Crystal record: Ti3CoPt2GeSi2 (Amm2)

Ti3CoPt2GeSi2 was built from Ti3Co3GeSi2 (P-62m; itself made from TiCoSi by substitution) by replacing 66.7% of the Co by Pt in an ordered pattern.

How was it computed?
Structure relaxed by PBEsol in the program VASP. Also run on that structure: r2SCAN (VASP). Relaxed separately: the machine-learned potential PET-OMat-S.

Computing times, on virtual CPUs of a shared server
Method | k-points | Work | Runs | Total CPU time
PBEsol (VASP) | 6×6×9 | 4 cells of 9 atoms, relaxed | 38 | 3.9 h
r2SCAN (VASP) | 6×6×9 | 4 cells of 9 atoms, fixed geometry | 12 | 83 min
PET-OMat-S | n/a | 4 cells of 9 atoms, relaxed, with phonons and elastic constants | 188 | 1.7 min
This crystal was computed as one of a series. A total includes any relaxation, mostly from another method's geometry, and further runs for band edges, spin states, other properties or references, whose cells and meshes can differ.

The density of states is a broadened average over interpolated bands, and can be 20% or more from the value at the Fermi level itself. The properties listed below are for a state with no moment on Co. A review of the runs doubts the density of states, as the average over energy may be far from the value at the Fermi level itself, and can even change the other way.

Where are the atoms?
Orthorhombic, Amm2 (No. 38), with a = 3.779 Å, b = 11.005 Å, c = 6.151 Å
Si 4d (0, 0.1603, 0.490)
Ti 4e (1/2, 0.2128, 0.207), 2b (1/2, 0, 0.566)
Pt 4d (0, 0.3694, 0.375)
Co 2a (0, 0, 0.260)
Ge 2b (1/2, 0, 0.029)

What is known of its stability?
At 0 K, PET-OMat-S finds no imaginary vibration in a supercell of 72 atoms.

What does the calculation predict?
Property | Method and value
Formation energy (eV/atom) | PBEsol gives −0.898, PET-OMat-S gives −0.830
Volume per atom (Å³) | PBEsol gives 14.21, PET-OMat-S gives 14.68
Bulk modulus (GPa) | PET-OMat-S gives 174
Density of states within 0.4 eV of E_F (states/eV per atom) | PBEsol gives 0.73, r2SCAN gives 0.64

It has no band gap in PBEsol, and the states at the Fermi level are mainly Ti d and Co d.